Relaxed structures: Ga6PN5

Biaxial strain was applied to Ga6PN5 in the (0001) plane. Positive strain is tensile. The atoms and the rest of the lattice relaxed, so that the only stress is the imposed one.

Ga6PN5 (P31m), +0.5% biaxial strain in the (0001) plane, relaxed in PBEsol:
{"group": "P31m", "cell": {"a": 5.729, "c": 5.352}, "sites": [["Ga", "1a", 0, 0, 0.5555], ["Ga", "2b", "1/3", "2/3", 0.4923], ["Ga", "3c", 0, 0.3759, 0.9892], ["N", "2b", "1/3", "2/3", 0.1232], ["N", "3c", 0, 0.3482, 0.6233], ["P", "1a", 0, 0, 0.1261]]}

Ga6PN5 (P31m), +1% biaxial strain in the (0001) plane, relaxed in PBEsol:
{"group": "P31m", "cell": {"a": 5.758, "c": 5.339}, "sites": [["Ga", "1a", 0, 0, 0.5559], ["Ga", "2b", "1/3", "2/3", 0.4929], ["Ga", "3c", 0, 0.376, 0.9898], ["N", "2b", "1/3", "2/3", 0.1226], ["N", "3c", 0, 0.3483, 0.6228], ["P", "1a", 0, 0, 0.1251]]}

Ga6PN5 (P31m), +1.5% biaxial strain in the (0001) plane, relaxed in PBEsol:
{"group": "P31m", "cell": {"a": 5.786, "c": 5.327}, "sites": [["Ga", "1a", 0, 0, 0.4437], ["Ga", "2b", "1/3", "2/3", 0.5065], ["Ga", "3c", 0, 0.624, 0.0096], ["N", "2b", "1/3", "2/3", 0.8779], ["N", "3c", 0, 0.6515, 0.3776], ["P", "1a", 0, 0, 0.876]]}

Ga6PN5 (P31m), +1.5% biaxial strain in the (0001) plane, other dimensions held, relaxed in PBEsol:
{"group": "P31m", "cell": {"a": 5.786, "c": 5.365}, "sites": [["Ga", "1a", 0, 0, 0.4448], ["Ga", "2b", "1/3", "2/3", 0.507], ["Ga", "3c", 0, 0.6241, 0.0101], ["N", "2b", "1/3", "2/3", 0.8775], ["N", "3c", 0, 0.6516, 0.3769], ["P", "1a", 0, 0, 0.8752]]}
